Relaxed structures: Ge3N4

The amount of Ag in Ge3N4 was varied, by putting it in place of one Ge atom in cells of 42, 28 and 14 atoms. In each cell the atoms and the lattice relaxed.

Ge3N4 (P63/m), relaxed in vdW-DF3-opt1 (Quantum ESPRESSO):
{"group": "P6_3/m", "cell": {"a": 8.027, "c": 3.076}, "sites": [["Ge", "6h", 0.1698, 0.4064, 0.25], ["N", "2c", "1/3", "2/3", 0.25], ["N", "6h", 0.0262, 0.3305, 0.75]]}

Ge3N4 (P63/m), relaxed in PBEsol+D3(BJ) (GPAW):
{"group": "P6_3/m", "cell": {"a": 8.059, "c": 3.087}, "sites": [["Ge", "6h", 0.1676, 0.4067, 0.25], ["N", "2c", "1/3", "2/3", 0.25], ["N", "6h", 0.0238, 0.3301, 0.75]]}

Ge3N4 (P63/m), relaxed in LAK (VASP):
{"group": "P6_3/m", "cell": {"a": 8.147, "c": 3.127}, "sites": [["Ge", "6h", 0.1721, 0.4059, 0.25], ["N", "2c", "1/3", "2/3", 0.25], ["N", "6h", 0.0289, 0.331, 0.75]]}

Ag substituting for Ge in Ge3N4 (P63/m), 5.56% Ag, spin-polarized, relaxed in PBEsol (our DFT code) (doubtful):
42
Lattice="8.1165 0.0842 0 -3.985 6.9461 0 0 0 9.3002" pbc="T T T"
N 5.534 0.251 0.775
N 1.748 2.49 0.775
Ag -0.277 2.929 0.775
N 5.268 4.725 0.775
N 0.119 4.841 0.775
Ge 1.876 5.383 0.775
Ge -1.439 5.863 0.775
Ge 2.384 1.745 2.335
Ge 4.402 4.19 2.334
N 2.713 4.949 2.347
N -1.505 6.828 2.334
Ge 5.507 1.187 2.366
N 4.109 2.376 2.363
N -1.118 2.104 2.45
N 0.01 4.61 3.835
N 5.391 0.161 3.9
N 1.518 2.216 3.887
Ge -0.258 2.77 3.887
N 5.246 4.722 3.885
Ge 1.734 5.287 3.879
Ge -1.412 5.792 3.876
Ge 5.522 1.192 5.425
Ge 2.39 1.699 5.425
N -1.078 2.192 5.425
N 4.106 2.365 5.425
Ge 4.375 4.184 5.425
N 2.646 4.861 5.425
N -1.469 6.79 5.425
N 5.391 0.161 6.95
N 1.518 2.216 6.963
Ge -0.258 2.77 6.964
N 0.01 4.61 7.015
N 5.246 4.722 6.965
Ge 1.734 5.287 6.971
Ge -1.412 5.792 6.974
N -1.118 2.104 8.4
Ge 5.507 1.187 8.484
Ge 2.384 1.745 8.515
N 4.109 2.376 8.487
Ge 4.402 4.19 8.516
N 2.713 4.949 8.503
N -1.505 6.828 8.516

Ag substituting for Ge in Ge3N4 (P63/m), 8.33% Ag, spin-polarized, relaxed in r2SCAN (our DFT code):
28
Lattice="-0.0075 -0.2029 6.1481 8.0906 0.0459 -0.0141 -4.0041 7.0005 -0.2231" pbc="T T T"
N 0.004 4.836 0.164
N 5.145 4.759 0.548
Ge 1.718 5.409 0.472
Ge -1.478 5.863 0.498
N 5.461 0.219 0.777
N 1.672 2.279 0.817
Ag -0.465 3.21 1.222
N 2.581 4.86 2.016
Ge 4.279 4.128 2.06
N -1.489 6.749 2.104
N 4.075 2.304 2.272
Ge 5.482 1.097 2.385
Ge 2.376 1.588 2.358
N -0.975 1.782 2.553
N -0.063 4.4 3.324
N 5.15 4.601 3.606
Ge 1.67 5.202 3.569
Ge -1.474 5.662 3.585
N 5.334 0.019 3.894
N 1.541 2.105 3.906
Ge -0.234 2.59 4.007
Ge 4.307 4.02 5.138
N 2.611 4.757 5.089
N -1.571 6.665 5.122
N 4.102 2.205 5.315
Ge 5.547 1.065 5.429
Ge 2.411 1.505 5.386
N -1.045 2.074 5.533

Ag substituting for Ge in Ge3N4 (P63/m), 8.33% Ag, spin-polarized, relaxed in PBEsol (our DFT code):
28
Lattice="0.025 -0.0937 6.1757 8.0877 0.0982 0.031 -3.9583 6.9692 -0.1218" pbc="T T T"
N 0.082 4.859 0.325
Ge 1.822 5.374 0.644
Ge -1.428 5.894 0.639
N 5.285 4.71 0.717
N 5.466 0.222 0.807
N 1.645 2.441 0.865
Ag -0.403 3.073 1.011
Ge 4.374 4.176 2.248
N 2.683 4.932 2.215
N -1.469 6.818 2.225
Ge 5.502 1.129 2.406
Ge 2.39 1.716 2.369
N 4.125 2.357 2.382
N -0.939 1.786 2.453
N 0.003 4.538 3.638
N 5.263 4.677 3.777
Ge 1.744 5.235 3.772
Ge -1.402 5.774 3.75
N 5.296 0.077 3.923
N 1.553 2.248 3.921
Ge -0.247 2.675 3.902
Ge 4.433 4.099 5.322
N 2.75 4.878 5.282
N -1.571 6.796 5.29
Ge 5.505 1.127 5.438
N -1.171 2.178 5.368
N 4.089 2.299 5.431
Ge 2.353 1.69 5.468

Ag substituting for Ge in Ge3N4 (P63/m), 16.7% Ag, relaxed in r2SCAN (our DFT code):
14
Lattice="0 0 3.0905 7.7356 0.212 0 -3.6916 7.1741 0" pbc="T T T"
N 5.181 0.268 0.773
N 1.521 2.624 0.773
Ag -0.464 3.202 0.773
N 5.312 4.701 0.773
N 0.151 5.119 0.773
Ge 1.869 5.642 0.773
Ge -1.329 6.148 0.773
Ge 5.313 1.254 2.318
N -0.794 1.823 2.318
Ge 2.124 1.854 2.318
N 3.914 2.451 2.318
Ge 4.308 4.232 2.318
N 2.798 5.25 2.318
N -1.596 7.135 2.318

Ag substituting for Ge in Ge3N4 (P63/m), 16.7% Ag, relaxed in PBEsol (our DFT code):
14
Lattice="0 0 3.0935 7.6819 0.1957 0 -3.6819 7.2057 0" pbc="T T T"
N 5.132 0.247 0.773
N 1.482 2.663 0.773
Ag -0.483 3.231 0.773
N 5.297 4.672 0.773
N 0.143 5.128 0.773
Ge 1.866 5.655 0.773
Ge -1.324 6.182 0.773
Ge 5.277 1.242 2.32
N -0.779 1.853 2.32
Ge 2.062 1.856 2.32
N 3.865 2.432 2.32
Ge 4.283 4.207 2.32
N 2.804 5.279 2.32
N -1.627 7.163 2.32

Ag substituting for Ge in Ge3N4 (P63/m), 16.7% Ag, relaxed in vdW-DF3-opt1 (Quantum ESPRESSO):
14
Lattice="0 0 3.0857 7.6716 0.198 0 -3.6744 7.1872 0" pbc="T T T"
N 5.129 0.25 0.771
N 1.501 2.656 0.771
Ag -0.48 3.218 0.771
N 5.277 4.673 0.771
N 0.137 5.126 0.771
Ge 1.857 5.645 0.771
Ge -1.334 6.166 0.771
Ge 5.274 1.239 2.314
N -0.767 1.822 2.314
Ge 2.077 1.852 2.314
N 3.872 2.433 2.314
Ge 4.27 4.208 2.314
N 2.787 5.26 2.314
N -1.62 7.148 2.314

Ag substituting for Ge in Ge3N4 (P63/m), 16.7% Ag, relaxed in PBEsol+D3(BJ) (GPAW):
14
Lattice="0 0 3.0908 7.5964 0.1663 0 -3.669 7.2285 0" pbc="T T T"
N 5.049 0.223 0.773
N 1.46 2.704 0.773
Ag -0.49 3.245 0.773
N 5.235 4.635 0.773
N 0.12 5.13 0.773
Ge 1.845 5.665 0.773
Ge -1.348 6.194 0.773
Ge 5.226 1.22 2.318
Ge 1.99 1.84 2.318
N -0.727 1.85 2.318
N 3.803 2.401 2.318
Ge 4.222 4.175 2.318
N 2.794 5.312 2.318
N -1.688 7.171 2.318

Ag substituting for Ge in Ge3N4 (P63/m), 16.7% Ag, relaxed in LAK (VASP):
14
Lattice="0 0 3.1375 7.9103 0.2116 0 -3.7775 7.2535 0" pbc="T T T"
N 5.292 0.276 0.784
N 1.596 2.633 0.784
Ag -0.447 3.204 0.784
N 5.388 4.793 0.784
N 0.138 5.166 0.784
Ge 1.881 5.7 0.784
Ge -1.37 6.202 0.784
Ge 5.429 1.271 2.353
N -0.815 1.825 2.353
Ge 2.219 1.865 2.353
N 4.02 2.497 2.353
Ge 4.386 4.318 2.353
N 2.816 5.297 2.353
N -1.603 7.209 2.353
